Relaxed structures: BaSrCuO3

Films of BaSrCuO3 with (100) faces were cut to different thicknesses. Each has the bulk's composition, and bare surfaces. Indices refer to the conventional cell of the ordered crystal (C2/m). The in-plane lattice was held at the bulk's, and all atoms relaxed.

The (100) surface of BaSrCuO3 (C2/m), 6.5 Å film, relaxed in PBE (VASP):
12
Lattice="3.6969 0 0 0 8.1558 0 0 0 16.9699" pbc="T T F"
O 1.848 2.149 6.548
O 1.848 5.983 6.548
Ba 0 8.144 6.451
Sr 0 4.066 6.72
O 1.848 8.144 8.39
Cu 1.848 2.027 8.485
Cu 1.848 6.105 8.485
O 1.848 4.066 8.58
Sr 0 8.144 10.25
O 1.848 1.906 10.422
O 1.848 6.227 10.422
Ba 0 4.066 10.519

The (100) surface of BaSrCuO3 (C2/m), 13.0 Å film, relaxed in PBE (VASP):
24
Lattice="3.6969 0 0 0 8.1558 0 0 0 23.4695" pbc="T T F"
O 1.848 6.008 6.538
Ba 0 8.146 6.473
O 1.848 2.128 6.55
Sr 0 4.069 6.69
O 1.848 8.147 8.414
Cu 1.848 2.019 8.487
O 1.848 4.07 8.491
Cu 1.848 6.118 8.47
Sr 0 0.022 10.341
Ba 0 4.028 10.421
O 1.848 6.222 10.41
O 1.848 1.912 10.473
O 0 0.091 12.996
Ba 1.848 6.132 13.049
Sr 1.848 1.982 13.128
O 0 3.938 13.059
Cu 0 4.042 15
O 0 6.09 14.978
Cu 0 8.141 14.983
O 0 2.012 15.056
Sr 1.848 6.09 16.779
O 0 4.151 16.931
O 0 8.032 16.919
Ba 1.848 2.013 16.996

The (100) surface of BaSrCuO3 (C2/m), 19.5 Å film, relaxed in PBE (VASP):
36
Lattice="3.6969 0 0 0 8.1558 0 0 0 29.9691" pbc="T T F"
O 1.848 2.127 6.547
O 1.848 6.007 6.533
Ba 0 8.146 6.468
Sr 0 4.068 6.685
O 1.848 8.145 8.409
Cu 1.848 2.017 8.483
O 1.848 4.069 8.487
Cu 1.848 6.117 8.465
Sr 0 0.013 10.336
Ba 0 4.035 10.416
O 1.848 6.221 10.407
O 1.848 1.91 10.469
O 0 0.072 12.999
Sr 1.848 1.98 13.105
O 0 3.963 13.052
Ba 1.848 6.13 13.065
O 0 2.012 14.972
Cu 0 4.055 14.985
O 0 6.097 14.997
Cu 0 8.132 14.985
Ba 1.848 1.979 16.904
O 0 4.146 16.917
Sr 1.848 6.129 16.864
O 0 8.037 16.97
O 1.848 6.199 19.5
O 1.848 1.888 19.563
Ba 0 4.074 19.553
Sr 0 8.096 19.633
Cu 1.848 1.992 21.504
O 1.848 4.04 21.482
Cu 1.848 6.092 21.486
O 1.848 8.119 21.56
Sr 0 4.041 23.284
O 1.848 2.102 23.436
O 1.848 5.982 23.422
Ba 0 8.119 23.501
